AuSiAs (F-43m)

AuSiAs was built from NiSiAs (F-43m; itself made from NiSi2 by substitution) by replacing Ni by Au.

How was it computed?
The geometry is from PBEsol (GPAW, 600 eV cutoff) under symmetry constraints. Values from the machine-learned potential MACE-MPA-0 and LDA (VASP) follow a separate relaxation.

Computing times, on virtual CPUs of a shared server
Method | k-points | One run
PBEsol (GPAW) | 11×11×11 | 39 s on 2 CPUs
LDA (VASP) | 11×11×11 | not given
r2SCAN (VASP) | 11×11×11 | not given
MACE-MPA-0 | n/a | under 1 s on 1 CPU
One run is the wall time to compute the 3-atom cell from scratch, at fixed geometry with those k-points, plus any analysis of its bands, orbitals and charges, which differs between methods.

A machine-learned potential finds that this structure, once disturbed, distorts and gains at least 261 meV per atom. The density of states is a broadened average over interpolated bands, and can be 20% or more from the value at the Fermi level itself. PBEsol: This metal's shear constants change too much with the k-mesh or smearing to give.

What does the calculation predict?
Formation energy (eV/atom): PBEsol gives 0.203, MACE-MPA-0 gives 0.251, LDA gives 0.193
Volume per atom (Å³): PBEsol gives 19.54, MACE-MPA-0 gives 20.16, LDA gives 19.12
Bulk modulus (GPa): PBEsol gives 109, LDA gives 114
Density of states at E_F (states/eV per atom): PBEsol gives 0.30, LDA gives 0.29
Highest phonon at Γ (cm⁻¹): PBEsol gives 179, MACE-MPA-0 gives 154, LDA gives 182

It has no band gap in PBEsol.

What is known of its stability?
At 0 K, PBEsol finds no imaginary vibration at the zone centre, though MACE-MPA-0 finds almost no stiffness against one strain. In PBEsol it is unstable against its elements.

Where are the atoms?
{"space_group": "F-43m (No. 216)", "abc_angstrom": [6.166, 6.166, 6.166], "angles": [90, 90, 90], "sites": [["Si", "4d", 0.25, 0.25, 0.75], ["Au", "4a", 0, 0, 0], ["As", "4c", 0.25, 0.25, 0.25]]}